Relaxed structures from a DFT study of B on Te's site in Bi2Te3 (R-3m)

They can include metastable forms and reference structures, such as a clean host or a free molecule. Learned potentials proposed many of the starting structures, and made any amorphous part.

A periodic cell (BBi20Te29, charge +3), relaxed in HSE06:
50
Lattice="-10.9873 3.8061 0 -2.1975 6.3435 -10.4599 -2.1975 -8.8809 -10.4599" pbc="T T T"
Bi -12.983 0.162 -18.96
Bi -8.725 0.017 -18.733
Te -13.185 2.615 -17.222
Te -11.007 -1.219 -17.147
Te -6.585 -1.194 -17.064
B -4.683 -5.111 -14.83
Te -8.666 -2.482 -14.322
Te -13.652 -2.174 -14.243
Te -10.991 1.314 -14.23
Te -6.521 1.413 -14.201
Te -8.824 5.145 -14.232
Te -13.19 5.164 -14.241
Bi -6.072 -3.869 -13.13
Bi -8.697 0.01 -12.598
Bi -13.171 7.686 -12.576
Bi -11.016 3.803 -12.55
Bi -6.665 3.892 -12.499
Bi -10.728 -3.877 -12.402
Bi -13.061 0.044 -12.291
Bi -4.393 0.331 -12.282
Te -13.18 -5.025 -10.492
Te -8.761 -5.004 -10.512
Te -4.446 -5.002 -10.479
Te -6.592 -1.198 -10.468
Te -11.037 -1.147 -10.548
Te -4.389 2.597 -10.468
Te -11.031 6.368 -10.477
Te -8.81 2.583 -10.448
Te -6.641 6.39 -10.386
Te -2.202 -1.113 -10.324
Bi -2.194 -6.268 -8.485
Bi -6.647 1.213 -8.482
Bi -4.417 -2.54 -8.423
Bi -8.824 5.04 -8.368
Bi -11.012 1.341 -8.334
Bi -4.521 5.225 -8.266
Bi -8.699 -2.436 -8.239
Bi -2.265 1.223 -8.243
Te -2.249 -3.808 -6.684
Te -6.634 3.815 -6.667
Te -6.607 -3.773 -6.593
Te -8.814 0.046 -6.598
Te -4.47 -0.027 -6.648
Te -11.028 3.801 -6.582
Te -2.267 4.024 -6.629
Te -4.304 2.434 -3.884
Te -2.206 -1.174 -3.757
Te -8.708 2.598 -3.732
Bi -6.776 1.136 -1.865
Bi -2.213 1.168 -1.857

A periodic cell (BBi20Te29, charge +2, net moment 1 μB), relaxed in HSE06:
50
Lattice="-10.9873 3.8061 0 -2.1975 6.3435 -10.4599 -2.1975 -8.8809 -10.4599" pbc="T T T"
Bi -12.99 0.184 -18.961
Bi -8.7 0.013 -18.731
Te -11.006 -1.196 -17.151
Te -13.187 2.621 -17.217
Te -6.576 -1.229 -17.122
B -4.73 -5.048 -14.874
Te -8.64 -2.462 -14.325
Te -13.704 -2.089 -14.252
Te -10.973 1.319 -14.212
Te -6.5 1.359 -14.196
Te -13.201 5.127 -14.224
Te -8.793 5.115 -14.201
Bi -6.005 -3.758 -13.206
Bi -8.682 0.011 -12.569
Bi -11.007 3.807 -12.535
Bi -6.605 3.825 -12.456
Bi -13.208 7.644 -12.529
Bi -10.739 -3.882 -12.408
Bi -4.378 0.053 -12.433
Bi -13.074 0.111 -12.272
Te -13.18 -4.998 -10.5
Te -8.776 -4.996 -10.516
Te -4.44 -4.971 -10.467
Te -11.032 -1.141 -10.532
Te -11.031 6.37 -10.473
Te -6.588 -1.182 -10.421
Te -8.801 2.591 -10.433
Te -4.368 2.555 -10.434
Te -6.645 6.399 -10.399
Te -2.202 -1.094 -10.303
Bi -2.217 -6.269 -8.485
Bi -6.614 1.226 -8.496
Bi -4.416 -2.538 -8.407
Bi -4.548 5.092 -8.362
Bi -8.712 -2.426 -8.255
Bi -2.289 1.243 -8.255
Bi -11.007 1.339 -8.318
Bi -8.823 5.046 -8.343
Te -2.239 -3.791 -6.671
Te -6.608 -3.766 -6.604
Te -4.465 -0.01 -6.639
Te -8.8 0.05 -6.614
Te -11.028 3.818 -6.578
Te -6.657 3.84 -6.632
Te -2.288 4.046 -6.628
Te -4.324 2.477 -3.852
Te -2.198 -1.179 -3.735
Te -8.743 2.582 -3.719
Bi -6.785 1.123 -1.875
Bi -2.235 1.194 -1.871

A periodic cell (BBi20Te29, charge +1), relaxed in HSE06:
50
Lattice="-10.9873 3.8061 0 -2.1975 6.3435 -10.4599 -2.1975 -8.8809 -10.4599" pbc="T T T"
Te -15.36 1.269 -20.9
Bi -8.765 0.073 -18.886
Bi -13.009 0.118 -18.842
Te -13.146 2.61 -17.213
Te -10.922 -1.288 -17.133
Te -6.621 -1.165 -17.071
Te -4.363 -4.484 -16.548
B -4.487 -3.878 -14.453
Te -13.132 -2.642 -14.308
Te -8.79 -2.464 -14.341
Te -11.035 1.338 -14.344
Te -6.58 1.387 -14.211
Te -13.169 5.182 -14.238
Bi -6.446 -3.87 -12.954
Bi -13.498 -0.08 -13.011
Bi -8.851 0.034 -12.569
Bi -10.937 -3.752 -12.461
Bi -11.004 3.841 -12.54
Bi -6.643 3.883 -12.509
Bi -13.113 7.677 -12.512
Bi -4.442 0.336 -12.344
Te -4.396 -5.04 -10.519
Te -6.575 -1.202 -10.486
Te -8.798 2.539 -10.468
Te -4.401 2.559 -10.508
Te -8.81 -5.092 -10.392
Te -10.987 -1.213 -10.442
Te -2.191 -1.202 -10.351
Te -11.003 6.29 -10.441
Te -6.512 6.304 -10.379
Bi -2.183 -6.276 -8.505
Bi -2.162 1.014 -8.493
Bi -6.614 1.18 -8.452
Bi -4.468 -2.588 -8.394
Bi -8.813 -2.425 -8.439
Bi -10.969 1.219 -8.385
Bi -8.772 5.056 -8.377
Bi -4.408 5.229 -8.098
Te -2.235 -3.852 -6.684
Te -6.641 -3.828 -6.674
Te -4.432 -0.093 -6.686
Te -10.996 3.731 -6.668
Te -8.797 -0.011 -6.631
Te -6.607 3.764 -6.635
Te -6.594 -1.201 -3.794
Te -2.159 -1.22 -3.755
Te -4.404 2.398 -3.77
Te -8.707 2.622 -3.714
Bi -6.613 1.245 -1.985
Bi -2.167 1.199 -1.947

A periodic cell (BBi20Te29, net moment 1 μB), relaxed in HSE06:
50
Lattice="-10.9873 3.8061 0 -2.1975 6.3435 -10.4599 -2.1975 -8.8809 -10.4599" pbc="T T T"
Bi -8.736 -0.082 -18.852
Bi -13.283 -0.016 -18.81
Bi -13.66 2.821 -17.44
Te -11.044 -1.305 -17.192
Te -6.571 -1.318 -17.238
Te -8.822 2.469 -17.118
B -13.269 2.676 -15.082
Te -11.388 1.557 -14.478
Te -4.183 -2.309 -14.361
Te -13.167 4.838 -14.379
Te -13.198 -2.462 -14.289
Te -8.8 5.119 -14.266
Te -8.786 -2.487 -14.211
Te -6.586 1.326 -14.23
Bi -10.956 -3.737 -12.588
Bi -6.609 3.817 -12.556
Bi -13.22 -0.031 -12.478
Bi -6.637 -3.933 -12.364
Bi -4.451 0.113 -12.45
Bi -10.98 3.884 -12.429
Bi -13.225 7.924 -12.366
Bi -8.701 -0.155 -12.304
Te -8.783 -5.032 -10.564
Te -6.573 -1.245 -10.559
Te -4.413 -5.062 -10.531
Te -10.995 -1.237 -10.515
Te -8.801 2.556 -10.494
Te -4.415 2.552 -10.514
Te -11.002 6.357 -10.499
Te -6.616 6.385 -10.501
Te -2.221 -1.282 -10.441
Bi -11.056 1.204 -8.383
Bi -2.243 1.22 -8.428
Bi -6.608 1.298 -8.374
Bi -8.813 5.054 -8.433
Bi -4.44 5.163 -8.398
Bi -4.26 -2.721 -8.266
Bi -8.817 -2.524 -8.304
Te -4.436 -0.071 -6.704
Te -8.805 -0.024 -6.679
Te -11.036 3.786 -6.715
Te -6.644 3.768 -6.687
Te -2.266 3.774 -6.713
Te -2.114 -3.964 -6.635
Te -2.183 -1.191 -3.816
Te -8.806 2.613 -3.809
Te -4.41 2.596 -3.824
Bi -6.615 1.292 -2.112
Bi -2.24 1.318 -2.119
Te -0.04 0.028 -0.058

A periodic cell (BBi20Te29, charge -1), relaxed in HSE06:
50
Lattice="-10.9873 3.8061 0 -2.1975 6.3435 -10.4599 -2.1975 -8.8809 -10.4599" pbc="T T T"
Bi -8.734 -0.077 -18.842
Bi -13.218 0.076 -18.75
Bi -13.666 2.804 -17.416
Te -11.039 -1.299 -17.173
Te -6.582 -1.313 -17.24
Te -8.833 2.459 -17.091
B -13.16 2.573 -15.106
Te -4.139 -2.33 -14.361
Te -11.3 1.444 -14.408
Te -13.139 4.757 -14.414
Te -13.198 -2.473 -14.264
Te -8.792 -2.49 -14.214
Te -6.585 1.335 -14.246
Bi -10.95 -3.74 -12.58
Bi -6.612 3.817 -12.555
Bi -4.455 0.09 -12.48
Bi -6.614 -3.925 -12.362
Bi -13.179 -0.044 -12.44
Bi -10.974 3.87 -12.421
Bi -13.221 7.913 -12.351
Bi -8.727 -0.129 -12.327
Te -8.779 -5.045 -10.57
Te -6.591 -1.223 -10.575
Te -11.009 6.316 -10.558
Te -4.427 -5.056 -10.508
Te -2.235 -1.274 -10.451
Te -10.988 -1.244 -10.52
Te -8.8 2.561 -10.503
Te -4.426 2.555 -10.518
Te -6.626 6.385 -10.5
Bi -11.106 1.21 -8.384
Bi -6.635 1.305 -8.376
Bi -2.232 1.26 -8.444
Bi -8.833 5.083 -8.45
Bi -4.427 5.165 -8.4
Bi -8.826 -2.579 -8.281
Bi -4.324 -2.638 -8.282
Te -2.215 -3.88 -6.701
Te -8.836 -0.045 -6.693
Te -4.446 -0.012 -6.702
Te -11.042 3.81 -6.733
Te -6.661 3.779 -6.701
Te -2.243 3.8 -6.724
Te -6.603 -1.233 -3.821
Te -2.184 -1.175 -3.794
Te -8.818 2.604 -3.804
Te -4.405 2.599 -3.806
Bi -6.626 1.274 -2.117
Bi -2.233 1.319 -2.087
Te -0.034 0.036 -0.051

A periodic cell (BBi20Te29, charge -2, net moment 1 μB), relaxed in HSE06:
50
Lattice="-10.9873 3.8061 0 -2.1975 6.3435 -10.4599 -2.1975 -8.8809 -10.4599" pbc="T T T"
Bi -13.151 0.013 -18.906
Bi -8.774 -0.003 -18.889
Te -6.61 -1.307 -17.173
Te -13.215 2.491 -17.167
Te -11.008 -1.303 -17.145
Te -13.2 -2.478 -14.279
Te -8.726 -2.445 -14.286
Te -11.023 1.345 -14.256
Te -6.593 1.252 -14.25
Te -13.17 5.052 -14.237
Te -8.748 5.107 -14.195
B -4.399 -2.531 -13.558
Bi -6.318 -3.626 -12.708
Bi -4.421 -0.323 -12.691
Bi -13.465 0.183 -12.708
Bi -10.957 -3.742 -12.54
Bi -8.845 0.015 -12.533
Bi -10.992 3.823 -12.506
Bi -6.573 3.759 -12.506
Bi -13.191 7.575 -12.505
Te -8.816 -5.105 -10.453
Te -10.971 6.336 -10.464
Te -6.59 6.334 -10.469
Te -4.403 -5.098 -10.433
Te -10.983 -1.274 -10.422
Te -6.636 -1.239 -10.395
Te -2.185 -1.239 -10.395
Te -8.783 2.53 -10.444
Te -4.368 2.531 -10.421
Bi -8.828 -2.518 -8.46
Bi -2.212 -6.381 -8.429
Bi -4.423 -2.558 -8.404
Bi -11.017 1.236 -8.429
Bi -6.586 1.234 -8.419
Bi -2.195 1.255 -8.415
Bi -4.368 5.002 -8.431
Bi -8.776 5.059 -8.384
Te -6.615 -3.851 -6.694
Te -2.222 -3.873 -6.687
Te -8.802 -0.051 -6.692
Te -4.406 -0.047 -6.673
Te -11.001 3.753 -6.682
Te -6.599 3.782 -6.667
Te -2.214 3.804 -6.659
Te -2.174 -1.252 -3.76
Te -8.762 2.596 -3.757
Te -4.315 2.62 -3.826
Bi -2.182 1.303 -2.074
Bi -6.53 1.355 -2.034
Te -10.972 3.803 -0.035

A periodic cell (BBi20Te29, charge -3), relaxed in HSE06:
50
Lattice="-10.9873 3.8061 0 -2.1975 6.3435 -10.4599 -2.1975 -8.8809 -10.4599" pbc="T T T"
Bi -8.772 -0.017 -18.846
Bi -13.182 0.106 -18.617
Te -6.606 -1.345 -17.224
Te -10.956 -1.344 -17.091
Te -13.129 2.668 -17.144
Te -4.348 -3.952 -15.897
Te -6.621 1.25 -14.351
Te -8.741 -2.519 -14.294
Te -11.037 1.308 -14.297
Te -13.189 5.026 -14.3
Te -13.16 -2.541 -14.233
Te -8.75 5.123 -14.208
B -4.444 -2.808 -13.918
Bi -4.473 -0.505 -12.996
Bi -6.402 -3.763 -12.694
Bi -13.463 0.162 -12.658
Bi -8.854 -0.022 -12.598
Bi -6.583 3.778 -12.551
Bi -10.991 -3.832 -12.511
Bi -11.041 3.807 -12.519
Bi -13.167 7.564 -12.527
Te -2.244 -1.285 -10.551
Te -10.977 -1.271 -10.483
Te -6.57 -1.23 -10.534
Te -8.794 2.537 -10.499
Te -4.404 2.571 -10.469
Te -10.999 6.29 -10.467
Te -6.555 6.283 -10.484
Te -13.155 10.077 -10.452
Te -4.392 -5.126 -10.449
Te -8.91 -5.155 -10.313
Bi -2.243 -6.375 -8.451
Bi -8.799 -2.46 -8.54
Bi -4.427 -2.526 -8.471
Bi -6.601 1.235 -8.46
Bi -11.082 1.306 -8.535
Bi -2.305 1.558 -8.4
Bi -8.771 5.054 -8.433
Bi -4.024 4.643 -8.176
Te -2.242 -3.827 -6.756
Te -8.824 -0.015 -6.766
Te -4.386 0.002 -6.768
Te -11.064 3.821 -6.787
Te -6.609 -3.813 -6.724
Te -6.549 3.702 -6.695
Te -2.157 -1.264 -3.784
Te -8.753 2.545 -3.762
Te -4.33 2.533 -3.772
Bi -2.145 1.247 -2.042
Bi -6.508 1.254 -1.963

A periodic cell (BBi20Te29, charge +3), relaxed in DD-RSH-CAM:
50
Lattice="-10.9873 3.8061 0 -2.1975 6.3435 -10.4599 -2.1975 -8.8809 -10.4599" pbc="T T T"
Bi -12.975 0.154 -18.962
Bi -8.733 0.023 -18.717
Te -13.185 2.606 -17.209
Te -11.005 -1.23 -17.118
Te -6.591 -1.202 -17.056
Te -8.816 2.567 -17.026
B -4.665 -5.113 -14.843
Te -8.666 -2.474 -14.357
Te -13.627 -2.193 -14.253
Te -11.003 1.319 -14.259
Te -13.198 5.151 -14.26
Te -6.518 1.403 -14.226
Bi -6.056 -3.843 -13.13
Bi -8.71 0.011 -12.606
Bi -11.013 3.806 -12.559
Bi -13.176 7.675 -12.583
Bi -6.657 3.885 -12.508
Bi -10.739 -3.857 -12.407
Bi -13.075 0.048 -12.299
Bi -4.397 0.315 -12.287
Te -13.176 -5.035 -10.485
Te -8.738 -4.991 -10.514
Te -4.447 -5.008 -10.474
Te -6.599 -1.217 -10.476
Te -11.03 -1.142 -10.539
Te -8.811 2.58 -10.453
Te -4.389 2.605 -10.462
Te -11.037 6.358 -10.474
Te -6.648 6.387 -10.381
Te -2.201 -1.122 -10.328
Bi -2.194 -6.268 -8.468
Bi -6.645 1.215 -8.473
Bi -4.426 -2.538 -8.404
Bi -8.836 5.039 -8.353
Bi -11.008 1.341 -8.323
Bi -4.517 5.217 -8.273
Bi -8.706 -2.436 -8.231
Bi -2.263 1.238 -8.249
Te -2.247 -3.806 -6.659
Te -6.629 3.8 -6.653
Te -8.813 0.044 -6.576
Te -4.472 -0.019 -6.623
Te -11.04 3.802 -6.557
Te -2.249 4.028 -6.64
Te -4.311 2.446 -3.886
Te -6.62 -1.185 -3.794
Te -2.205 -1.171 -3.784
Te -8.713 2.612 -3.75
Bi -6.763 1.159 -1.878
Bi -2.219 1.172 -1.868

A periodic cell (BBi20Te29, charge +2, net moment 1 μB), relaxed in DD-RSH-CAM:
50
Lattice="-10.9873 3.8061 0 -2.1975 6.3435 -10.4599 -2.1975 -8.8809 -10.4599" pbc="T T T"
Bi -12.981 0.168 -18.974
Bi -8.708 0.031 -18.716
Te -13.173 2.596 -17.2
Te -11.003 -1.212 -17.128
Te -6.582 -1.236 -17.103
Te -8.812 2.565 -17.032
B -4.715 -5.072 -14.867
Te -8.645 -2.457 -14.346
Te -13.672 -2.119 -14.258
Te -10.99 1.321 -14.241
Te -6.5 1.357 -14.216
Te -13.205 5.127 -14.248
Te -8.797 5.135 -14.239
Bi -6.001 -3.766 -13.173
Bi -8.706 0.011 -12.567
Bi -13.197 7.652 -12.551
Bi -11.008 3.809 -12.546
Bi -6.618 3.838 -12.484
Bi -10.74 -3.84 -12.394
Bi -4.376 0.092 -12.393
Bi -13.132 0.147 -12.32
Te -13.176 -5.012 -10.494
Te -8.745 -4.992 -10.526
Te -4.433 -4.991 -10.464
Te -11.006 -1.14 -10.49
Te -4.373 2.549 -10.461
Te -11.035 6.355 -10.464
Te -6.588 -1.21 -10.433
Te -8.807 2.584 -10.443
Te -6.659 6.394 -10.401
Te -2.197 -1.115 -10.305
Bi -2.191 -6.266 -8.462
Bi -6.618 1.225 -8.476
Bi -4.428 -2.538 -8.387
Bi -4.541 5.131 -8.354
Bi -8.743 -2.413 -8.272
Bi -11.005 1.327 -8.309
Bi -2.269 1.252 -8.268
Bi -8.833 5.048 -8.339
Te -2.272 4.05 -6.654
Te -2.238 -3.804 -6.637
Te -8.799 0.047 -6.583
Te -4.466 -0.005 -6.615
Te -11.036 3.818 -6.555
Te -6.642 3.813 -6.625
Te -4.348 2.458 -3.855
Te -2.195 -1.174 -3.768
Te -8.739 2.617 -3.737
Bi -6.77 1.151 -1.9
Bi -2.241 1.194 -1.882

A periodic cell (BBi20Te29, charge +1), relaxed in DD-RSH-CAM:
50
Lattice="-10.9873 3.8061 0 -2.1975 6.3435 -10.4599 -2.1975 -8.8809 -10.4599" pbc="T T T"
Te -15.357 1.263 -20.898
Bi -8.767 0.077 -18.873
Bi -13.01 0.104 -18.838
Te -13.148 2.602 -17.197
Te -10.916 -1.297 -17.101
Te -6.626 -1.181 -17.061
Te -8.851 2.515 -17.102
Te -4.356 -4.502 -16.555
B -4.484 -3.869 -14.461
Te -8.793 -2.456 -14.371
Te -11.028 1.343 -14.372
Te -13.131 -2.637 -14.321
Te -13.177 5.166 -14.254
Te -6.574 1.377 -14.236
Bi -6.45 -3.853 -12.954
Bi -13.491 -0.055 -13.016
Bi -8.847 0.032 -12.575
Bi -10.929 -3.748 -12.47
Bi -11.002 3.834 -12.547
Bi -6.636 3.876 -12.518
Bi -13.118 7.669 -12.523
Bi -4.44 0.32 -12.344
Te -4.395 -5.031 -10.52
Te -6.581 -1.213 -10.483
Te -8.8 2.539 -10.466
Te -4.397 2.565 -10.5
Te -8.792 -5.083 -10.401
Te -10.993 -1.207 -10.437
Te -2.197 -1.211 -10.353
Te -10.999 6.288 -10.445
Te -6.518 6.306 -10.378
Bi -2.189 -6.283 -8.487
Bi -2.167 1.03 -8.49
Bi -4.47 -2.584 -8.377
Bi -8.814 -2.43 -8.431
Bi -10.974 1.225 -8.371
Bi -6.615 1.188 -8.441
Bi -8.776 5.056 -8.364
Bi -4.405 5.212 -8.116
Te -2.238 -3.855 -6.655
Te -4.431 -0.08 -6.662
Te -8.8 -0.019 -6.61
Te -11.005 3.742 -6.641
Te -6.604 3.756 -6.614
Te -6.59 -1.198 -3.816
Te -2.159 -1.212 -3.78
Te -4.401 2.405 -3.797
Te -8.707 2.628 -3.738
Bi -2.171 1.211 -1.962
Bi -6.608 1.251 -1.998

A periodic cell (BBi20Te29, net moment 1 μB), relaxed in DD-RSH-CAM:
50
Lattice="-10.9873 3.8061 0 -2.1975 6.3435 -10.4599 -2.1975 -8.8809 -10.4599" pbc="T T T"
Bi -8.736 -0.071 -18.846
Bi -13.267 0.019 -18.808
Bi -13.712 2.876 -17.468
Te -11.047 -1.296 -17.168
Te -6.56 -1.309 -17.221
Te -8.835 2.461 -17.079
B -13.24 2.672 -15.12
Te -11.365 1.533 -14.486
Te -4.189 -2.316 -14.381
Te -13.168 4.841 -14.394
Te -13.189 -2.464 -14.317
Te -8.771 -2.479 -14.233
Te -6.605 1.316 -14.236
Bi -10.951 -3.745 -12.597
Bi -6.607 3.818 -12.565
Bi -13.211 -0.029 -12.479
Bi -4.451 0.093 -12.453
Bi -6.614 -3.904 -12.394
Bi -10.977 3.872 -12.434
Bi -13.221 7.902 -12.375
Bi -8.716 -0.145 -12.316
Te -8.783 -5.041 -10.562
Te -4.411 -5.075 -10.533
Te -11.003 -1.254 -10.506
Te -6.572 -1.248 -10.546
Te -8.807 2.552 -10.485
Te -4.423 2.558 -10.505
Te -11.009 6.357 -10.502
Te -6.616 6.384 -10.501
Te -2.223 -1.288 -10.434
Bi -11.051 1.193 -8.37
Bi -2.244 1.239 -8.416
Bi -6.613 1.294 -8.359
Bi -8.815 5.063 -8.416
Bi -4.426 5.166 -8.392
Bi -4.286 -2.711 -8.255
Bi -8.812 -2.542 -8.311
Te -4.438 -0.076 -6.676
Te -8.811 -0.048 -6.653
Te -11.044 3.775 -6.691
Te -6.64 3.774 -6.666
Te -2.259 3.782 -6.689
Te -2.127 -3.958 -6.582
Te -6.604 -1.224 -3.826
Te -2.182 -1.21 -3.85
Te -8.809 2.606 -3.834
Te -4.404 2.608 -3.845
Bi -6.614 1.298 -2.119
Bi -2.231 1.318 -2.129
Te -0.034 0.035 -0.07

A periodic cell (BBi20Te29, charge -1), relaxed in DD-RSH-CAM:
50
Lattice="-10.9873 3.8061 0 -2.1975 6.3435 -10.4599 -2.1975 -8.8809 -10.4599" pbc="T T T"
Bi -8.734 -0.069 -18.836
Bi -13.218 0.083 -18.767
Bi -13.704 2.836 -17.436
Te -11.043 -1.298 -17.157
Te -6.565 -1.303 -17.219
Te -8.844 2.454 -17.066
B -13.156 2.591 -15.119
Te -4.159 -2.333 -14.375
Te -11.29 1.445 -14.429
Te -13.148 4.78 -14.414
Te -13.186 -2.466 -14.285
Te -6.597 1.326 -14.255
Te -8.778 -2.483 -14.234
Bi -10.946 -3.745 -12.581
Bi -6.609 3.82 -12.564
Bi -4.456 0.082 -12.471
Bi -6.599 -3.899 -12.389
Bi -13.186 -0.041 -12.445
Bi -10.973 3.867 -12.43
Bi -13.218 7.901 -12.364
Bi -8.734 -0.119 -12.343
Te -8.781 -5.056 -10.564
Te -6.59 -1.228 -10.558
Te -11.012 6.323 -10.553
Te -2.224 -8.828 -10.511
Te -4.422 -5.068 -10.517
Te -10.994 -1.254 -10.512
Te -8.803 2.556 -10.494
Te -4.429 2.564 -10.507
Te -6.624 6.383 -10.501
Te -2.236 -1.277 -10.443
Bi -11.1 1.2 -8.367
Bi -6.634 1.301 -8.362
Bi -2.235 1.26 -8.428
Bi -8.832 5.08 -8.436
Bi -4.417 5.17 -8.39
Bi -8.826 -2.576 -8.296
Bi -4.332 -2.647 -8.274
Te -2.215 -3.922 -6.691
Te -8.837 -0.061 -6.666
Te -4.446 -0.025 -6.672
Te -11.047 3.803 -6.705
Te -6.655 3.782 -6.678
Te -2.243 3.798 -6.702
Te -6.6 -1.23 -3.842
Te -2.181 -1.191 -3.824
Te -8.821 2.602 -3.826
Te -4.397 2.612 -3.828
Bi -6.623 1.282 -2.127
Bi -2.224 1.314 -2.099

A periodic cell (BBi20Te29, charge -2, net moment 1 μB), relaxed in DD-RSH-CAM:
50
Lattice="-10.9873 3.8061 0 -2.1975 6.3435 -10.4599 -2.1975 -8.8809 -10.4599" pbc="T T T"
Bi -13.152 0.013 -18.897
Bi -8.773 -0.003 -18.878
Te -11.008 -1.306 -17.117
Te -6.609 -1.315 -17.147
Te -13.223 2.484 -17.134
Te -8.818 2.49 -17.124
Te -13.196 -2.477 -14.311
Te -8.722 -2.444 -14.315
Te -11.02 1.347 -14.281
Te -6.591 1.259 -14.28
Te -13.168 5.057 -14.267
Te -8.745 5.112 -14.224
B -4.395 -2.528 -13.585
Bi -6.321 -3.629 -12.719
Bi -4.421 -0.32 -12.705
Bi -13.459 0.179 -12.72
Bi -10.955 -3.742 -12.55
Bi -8.841 0.014 -12.542
Bi -10.99 3.824 -12.515
Bi -6.57 3.761 -12.516
Bi -13.189 7.575 -12.517
Te -8.809 -5.102 -10.456
Te -10.969 6.336 -10.464
Te -6.589 6.333 -10.468
Te -4.402 -5.095 -10.434
Te -10.99 -1.27 -10.425
Te -6.638 -1.241 -10.395
Te -2.188 -1.24 -10.395
Te -8.783 2.53 -10.443
Te -4.368 2.522 -10.425
Bi -2.212 -6.38 -8.419
Bi -4.425 -2.556 -8.392
Bi -8.833 -2.518 -8.447
Bi -11.018 1.236 -8.417
Bi -6.587 1.235 -8.407
Bi -2.196 1.257 -8.403
Bi -4.372 5 -8.423
Bi -8.778 5.059 -8.373
Te -2.226 -3.877 -6.657
Te -8.804 -0.054 -6.66
Te -11.004 3.75 -6.651
Te -4.407 -0.048 -6.643
Te -6.601 3.777 -6.635
Te -2.214 3.809 -6.629
Te -4.313 2.624 -3.858
Te -2.171 -1.248 -3.789
Te -8.759 2.601 -3.785
Bi -2.181 1.302 -2.085
Bi -6.53 1.353 -2.045
Te -10.973 3.803 -0.036

A periodic cell (BBi20Te29, charge -3), relaxed in DD-RSH-CAM:
50
Lattice="-10.9873 3.8061 0 -2.1975 6.3435 -10.4599 -2.1975 -8.8809 -10.4599" pbc="T T T"
Bi -8.786 -0.02 -18.837
Bi -13.194 0.087 -18.625
Te -6.61 -1.359 -17.203
Te -10.967 -1.356 -17.066
Te -13.137 2.652 -17.12
Te -4.358 -3.955 -15.884
Te -6.617 1.254 -14.379
Te -8.74 -2.514 -14.322
Te -11.038 1.305 -14.32
Te -13.192 5.027 -14.326
Te -13.155 -2.513 -14.245
Te -8.749 5.127 -14.23
B -4.446 -2.815 -13.911
Bi -4.466 -0.504 -12.991
Bi -6.422 -3.765 -12.679
Bi -8.847 -0.017 -12.606
Bi -13.449 0.169 -12.646
Bi -6.575 3.776 -12.559
Bi -10.98 -3.831 -12.523
Bi -11.04 3.805 -12.531
Bi -13.17 7.566 -12.539
Te -10.984 -1.27 -10.482
Te -2.244 -1.276 -10.543
Te -6.575 -1.229 -10.528
Te -8.795 2.534 -10.499
Te -4.405 2.552 -10.483
Te -10.994 6.293 -10.475
Te -6.548 6.282 -10.485
Te -13.153 10.079 -10.458
Te -4.397 -5.123 -10.447
Te -8.89 -5.147 -10.333
Bi -8.801 -2.472 -8.526
Bi -4.421 -2.522 -8.461
Bi -11.082 1.304 -8.521
Bi -2.237 -6.38 -8.44
Bi -6.6 1.237 -8.448
Bi -2.291 1.552 -8.392
Bi -8.766 5.052 -8.426
Bi -4.039 4.662 -8.197
Te -11.062 3.823 -6.757
Te -6.613 -3.812 -6.696
Te -2.245 -3.833 -6.726
Te -8.829 -0.027 -6.737
Te -4.38 0.007 -6.738
Te -6.55 3.703 -6.672
Te -2.156 -1.259 -3.813
Te -8.749 2.548 -3.792
Te -4.326 2.547 -3.799
Bi -2.144 1.249 -2.056
Bi -6.509 1.26 -1.985

A periodic cell (BBi20Te29, charge +2, atomic moments summing to 0.6 μB), relaxed in r2SCAN+rVV10:
50
Lattice="-10.9873 3.8061 0 -2.1975 6.3435 -10.4599 -2.1975 -8.8809 -10.4599" pbc="T T T"
Bi -12.974 0.178 -18.973
Bi -8.704 0.012 -18.718
Te -13.2 2.596 -17.175
Te -11.006 -1.22 -17.113
Te -6.557 -1.236 -17.101
Te -8.805 2.571 -17.028
B -4.702 -5.074 -14.893
Te -8.655 -2.452 -14.352
Te -13.657 -2.139 -14.261
Te -10.992 1.319 -14.244
Te -6.499 1.355 -14.218
Te -13.212 5.104 -14.246
Te -8.787 5.136 -14.217
Bi -5.967 -3.696 -13.22
Bi -8.705 0.011 -12.568
Bi -4.387 -0.001 -12.462
Bi -11.004 3.807 -12.534
Bi -6.603 3.826 -12.461
Bi -13.212 7.631 -12.532
Bi -10.768 -3.852 -12.412
Bi -13.107 0.126 -12.297
Te -13.173 -5.012 -10.489
Te -8.74 -4.968 -10.532
Te -4.447 -4.976 -10.459
Te -11.021 -1.138 -10.526
Te -11.041 6.359 -10.46
Te -6.608 -1.222 -10.432
Te -8.802 2.591 -10.438
Te -4.375 2.567 -10.43
Te -6.659 6.406 -10.395
Te -2.199 -1.114 -10.312
Bi -2.211 -6.269 -8.468
Bi -6.615 1.221 -8.488
Bi -4.421 -2.534 -8.399
Bi -4.542 5.091 -8.382
Bi -11.001 1.341 -8.312
Bi -2.279 1.269 -8.269
Bi -8.835 5.045 -8.335
Bi -8.725 -2.437 -8.238
Te -2.232 -3.782 -6.647
Te -4.462 0.007 -6.614
Te -8.799 0.055 -6.585
Te -6.643 3.81 -6.625
Te -2.261 4.057 -6.642
Te -11.036 3.835 -6.548
Te -2.204 -1.172 -3.758
Te -4.351 2.498 -3.831
Te -8.758 2.602 -3.742
Bi -6.769 1.164 -1.887
Bi -2.242 1.204 -1.881
